Relaxed structures: Ir3Al

One point defect at a time was put into Ir3Al: Al vacancy; Ir-on-Al antisite; Al-on-Ir antisite. The perfect cell has 32 atoms. Its lattice was held, and the atoms relaxed.

A neutral Al vacancy in Ir3Al (Pm-3m), 32-atom cell, relaxed in r2SCAN (VASP):
{"group": "Pm-3m", "cell": {"a": 7.674}, "sites": [["Al", "1b", 0.5, 0.5, 0.5], ["Al", "3c", 0, 0.5, 0.5], ["Al", "3d", 0, 0, 0.5], ["Ir", "12i", 0, 0.2468, 0.2468], ["Ir", "12j", 0.2504, 0.2504, 0.5]]}

A neutral Al vacancy in Ir3Al (Pm-3m), 32-atom cell, relaxed in PBEsol (GPAW):
{"group": "Pm-3m", "cell": {"a": 7.641}, "sites": [["Al", "1b", 0.5, 0.5, 0.5], ["Al", "3c", 0, 0.5, 0.5], ["Al", "3d", 0, 0, 0.5], ["Ir", "12i", 0, 0.2463, 0.2463], ["Ir", "12j", 0.2503, 0.2503, 0.5]]}

A neutral Ir-on-Al antisite in Ir3Al (Pm-3m), 32-atom cell, relaxed in r2SCAN (VASP):
{"group": "Pm-3m", "cell": {"a": 7.674}, "sites": [["Al", "1b", 0.5, 0.5, 0.5], ["Al", "3c", 0, 0.5, 0.5], ["Al", "3d", 0, 0, 0.5], ["Ir", "1a", 0, 0, 0], ["Ir", "12i", 0, 0.2489, 0.2489], ["Ir", "12j", 0.2493, 0.2493, 0.5]]}

A neutral Ir-on-Al antisite in Ir3Al (Pm-3m), 32-atom cell, relaxed in PBEsol (GPAW):
{"group": "Pm-3m", "cell": {"a": 7.641}, "sites": [["Al", "1b", 0.5, 0.5, 0.5], ["Al", "3c", 0, 0.5, 0.5], ["Al", "3d", 0, 0, 0.5], ["Ir", "1a", 0, 0, 0], ["Ir", "12i", 0, 0.2486, 0.2486], ["Ir", "12j", 0.2494, 0.2494, 0.5]]}

A neutral Al-on-Ir antisite in Ir3Al (Pm-3m), 32-atom cell, relaxed in r2SCAN (VASP):
{"group": "P4/mmm", "cell": {"a": 7.674, "c": 7.674}, "sites": [["Al", "1a", 0, 0, 0], ["Al", "4j", 0.2576, 0.2576, 0], ["Al", "4k", 0.2486, 0.2486, 0.5], ["Ir", "1b", 0, 0, 0.5], ["Ir", "1c", 0.5, 0.5, 0], ["Ir", "1d", 0.5, 0.5, 0.5], ["Ir", "2e", 0, 0.5, 0.5], ["Ir", "2f", 0, 0.5, 0], ["Ir", "8s", 0, 0.248, 0.2455], ["Ir", "8t", 0.2505, 0.5, 0.2523]]}

A neutral Al-on-Ir antisite in Ir3Al (Pm-3m), 32-atom cell, relaxed in PBEsol (GPAW):
{"group": "P4/mmm", "cell": {"a": 7.641, "c": 7.641}, "sites": [["Al", "1a", 0, 0, 0], ["Al", "4j", 0.2571, 0.2571, 0], ["Al", "4k", 0.2488, 0.2488, 0.5], ["Ir", "1b", 0, 0, 0.5], ["Ir", "1c", 0.5, 0.5, 0], ["Ir", "1d", 0.5, 0.5, 0.5], ["Ir", "2e", 0, 0.5, 0.5], ["Ir", "2f", 0, 0.5, 0], ["Ir", "8s", 0, 0.2483, 0.2463], ["Ir", "8t", 0.2505, 0.5, 0.2521]]}
